Relaxed structures: Y6Si2PTe3

Biaxial strain was applied to Y6Si2PTe3 in the (001) plane. Positive strain is tensile. Indices refer to the conventional cell of the ordered crystal (C2/m). The atoms and the rest of the lattice relaxed, so that the only stress is the imposed one.

Y6Si2PTe3 (C2/m), relaxed in r2SCAN (VASP):
{"group": "C2/m", "cell": {"a": 18.623, "b": 4.201, "c": 8.572, "beta": 104.92}, "sites": [["P", "2a", 0, 0, 0], ["Si", "4i", 0.1659, 0.5, 0.3313], ["Te", "2c", 0, 0, 0.5], ["Te", "4i", 0.1657, 0.5, 0.834], ["Y", "4i", 0.0082, 0.5, 0.2305], ["Y", "4i", 0.159, 0, 0.1012], ["Y", "4i", 0.1735, 0, 0.5653]]}

Y6Si2PTe3 (C2/m), relaxed in PBEsol (VASP):
{"group": "C2/m", "cell": {"a": 18.352, "b": 4.137, "c": 8.45, "beta": 104.94}, "sites": [["P", "2a", 0, 0, 0], ["Si", "4i", 0.1661, 0.5, 0.3317], ["Te", "2c", 0, 0, 0.5], ["Te", "4i", 0.1662, 0.5, 0.834], ["Y", "4i", 0.0074, 0.5, 0.2303], ["Y", "4i", 0.1589, 0, 0.0993], ["Y", "4i", 0.1728, 0, 0.5667]]}

Y6Si2PTe3 (C2/m), +1% biaxial strain in the (001) plane, relaxed in r2SCAN (VASP):
{"group": "C2/m", "cell": {"a": 18.809, "b": 4.243, "c": 8.526, "beta": 105.3}, "sites": [["P", "2a", 0, 0, 0], ["Si", "4i", 0.1658, 0.5, 0.3314], ["Te", "2c", 0, 0, 0.5], ["Te", "4i", 0.1656, 0.5, 0.8341], ["Y", "4i", 0.0087, 0.5, 0.231], ["Y", "4i", 0.1585, 0, 0.1009], ["Y", "4i", 0.1739, 0, 0.5658]]}

Y6Si2PTe3 (C2/m), +1% biaxial strain in the (001) plane, relaxed in PBEsol (VASP):
{"group": "C2/m", "cell": {"a": 18.536, "b": 4.178, "c": 8.402, "beta": 105.41}, "sites": [["P", "2a", 0, 0, 0], ["Si", "4i", 0.1661, 0.5, 0.3319], ["Te", "2c", 0, 0, 0.5], ["Te", "4i", 0.1661, 0.5, 0.8341], ["Y", "4i", 0.0078, 0.5, 0.2308], ["Y", "4i", 0.1585, 0, 0.0991], ["Y", "4i", 0.1732, 0, 0.5673]]}

Y6Si2PTe3 (C2/m), +2% biaxial strain in the (001) plane, relaxed in r2SCAN (VASP):
{"group": "C2/m", "cell": {"a": 18.995, "b": 4.285, "c": 8.481, "beta": 105.68}, "sites": [["P", "2a", 0, 0, 0], ["Si", "4i", 0.1658, 0.5, 0.3315], ["Te", "2c", 0, 0, 0.5], ["Te", "4i", 0.1656, 0.5, 0.8341], ["Y", "4i", 0.0092, 0.5, 0.2316], ["Y", "4i", 0.158, 0, 0.1005], ["Y", "4i", 0.1744, 0, 0.5665]]}

Y6Si2PTe3 (C2/m), +2% biaxial strain in the (001) plane, relaxed in PBEsol (VASP):
{"group": "C2/m", "cell": {"a": 18.72, "b": 4.219, "c": 8.354, "beta": 105.89}, "sites": [["P", "2a", 0, 0, 0], ["Si", "4i", 0.166, 0.5, 0.332], ["Te", "2c", 0, 0, 0.5], ["Te", "4i", 0.166, 0.5, 0.8342], ["Y", "4i", 0.0083, 0.5, 0.2313], ["Y", "4i", 0.158, 0, 0.0989], ["Y", "4i", 0.1736, 0, 0.5679]]}

Y6Si2PTe3 (C2/m), +3% biaxial strain in the (001) plane, relaxed in r2SCAN (VASP):
{"group": "C2/m", "cell": {"a": 19.181, "b": 4.327, "c": 8.436, "beta": 106.06}, "sites": [["P", "2a", 0, 0, 0], ["Si", "4i", 0.1657, 0.5, 0.3316], ["Te", "2c", 0, 0, 0.5], ["Te", "4i", 0.1655, 0.5, 0.8342], ["Y", "4i", 0.0097, 0.5, 0.2323], ["Y", "4i", 0.1573, 0, 0.1], ["Y", "4i", 0.175, 0, 0.5673]]}

Y6Si2PTe3 (C2/m), +3% biaxial strain in the (001) plane, relaxed in PBEsol (VASP):
{"group": "C2/m", "cell": {"a": 18.903, "b": 4.261, "c": 8.306, "beta": 106.36}, "sites": [["P", "2a", 0, 0, 0], ["Si", "4i", 0.166, 0.5, 0.3322], ["Te", "2c", 0, 0, 0.5], ["Te", "4i", 0.1659, 0.5, 0.8344], ["Y", "4i", 0.0088, 0.5, 0.2319], ["Y", "4i", 0.1574, 0, 0.0986], ["Y", "4i", 0.1741, 0, 0.5687]]}

Y6Si2PTe3 (C2/m), +3% biaxial strain in the (001) plane, other dimensions held, relaxed in r2SCAN (VASP):
{"group": "C2/m", "cell": {"a": 19.181, "b": 4.327, "c": 8.588, "beta": 105.34}, "sites": [["P", "2a", 0, 0, 0], ["Si", "4i", 0.1657, 0.5, 0.3312], ["Te", "2c", 0, 0, 0.5], ["Te", "4i", 0.1654, 0.5, 0.8341], ["Y", "4i", 0.0096, 0.5, 0.2313], ["Y", "4i", 0.1578, 0, 0.1011], ["Y", "4i", 0.1746, 0, 0.5656]]}

Y6Si2PTe3 (C2/m), +3% biaxial strain in the (001) plane, other dimensions held, relaxed in PBEsol (VASP):
{"group": "C2/m", "cell": {"a": 18.903, "b": 4.261, "c": 8.467, "beta": 105.36}, "sites": [["P", "2a", 0, 0, 0], ["Si", "4i", 0.1659, 0.5, 0.3316], ["Te", "2c", 0, 0, 0.5], ["Te", "4i", 0.1658, 0.5, 0.834], ["Y", "4i", 0.0087, 0.5, 0.2309], ["Y", "4i", 0.1578, 0, 0.0995], ["Y", "4i", 0.1739, 0, 0.5668]]}
